Relaxed structures: SnPSe3

The amount of Te in SnPSe3 was varied, by putting it in place of one Se atom (site 6 of 6) in cells of 40 and 20 atoms. In each cell the atoms and the lattice relaxed.

Te substituting for Se (site 6 of 6) in SnPSe3 (Pc), 4.17% Te, relaxed in PBEsol (doubtful: the cells may differ in a second way, such as a distortion that only some of them made, so their differences needn't come from the stated change):
40
Lattice="-6.8838 -7.6167 -0.0976 6.8959 -7.6279 0.0809 -6.7484 0.0164 9.392" pbc="T T T"
Sn -0.135 -14.234 0.126
Sn -0.149 -6.602 0.135
Se -4.159 -5.64 0.07
Se 2.721 -5.612 0.154
Sn -3.125 -10.429 0.512
Sn 3.604 -10.391 0.541
Se 0.868 -1.828 0.546
Se 0.744 -9.463 0.581
P -3.816 -6.541 2.054
P 3.071 -6.527 2.13
Se -1.097 -11.815 2.236
Se 4.637 -8.088 2.224
Se -2.198 -8.041 2.175
Te -0.945 -4.001 2.159
Se -5.594 -7.31 3.088
Se -4.444 -10.97 3.185
Se 1.29 -7.268 3.181
Se -4.518 -3.372 3.157
P -2.889 -12.539 3.288
P -2.931 -4.908 3.297
Se -7.537 -9.601 4.749
Se -0.624 -9.603 4.835
Sn -3.538 -1.016 4.824
Sn -3.503 -8.609 4.864
Sn -6.576 -4.817 5.209
Se -2.56 -13.447 5.268
Se -2.579 -5.792 5.288
Sn 0.314 -4.793 5.268
P -7.199 -8.691 6.742
P -0.278 -8.703 6.816
Se -4.514 -11.057 6.939
Se -5.588 -7.177 6.857
Se 1.3 -7.162 6.939
Se -4.492 -3.473 6.908
Se -8.982 -7.954 7.79
Se -7.867 -4.238 7.838
Se -7.88 -11.88 7.85
Se -2.068 -7.979 7.867
P -6.309 -10.33 7.977
P -6.265 -2.716 7.956

Te substituting for Se (site 6 of 6) in SnPSe3 (Pc), 8.33% Te, relaxed in PBEsol (doubtful: the cells may differ in a second way, such as a distortion that only some of them made, so their differences needn't come from the stated change):
20
Lattice="-6.9374 0.0104 -0.0996 -0.0109 7.6066 0.0103 -0.1563 -0.0129 -9.5198" pbc="T T T"
Sn -0.305 1.009 -9.396
Se -4.354 1.974 -9.431
Se -6.301 5.763 -9.052
Sn -3.42 4.824 -9.03
P -4.005 1.069 -7.45
Te -1.119 3.578 -7.333
Se -2.416 7.15 -7.337
Se -5.779 0.298 -6.405
Se -4.674 4.242 -6.324
P -3.109 2.681 -6.189
Sn -3.704 6.601 -4.653
Se -0.795 5.623 -4.639
Sn -6.783 2.815 -4.298
Se -2.77 1.797 -4.199
Se -5.773 0.448 -2.635
Se -4.72 4.136 -2.57
P -0.453 6.527 -2.647
Se -1.158 3.346 -1.553
Se -2.24 7.254 -1.592
P -6.501 4.888 -1.525
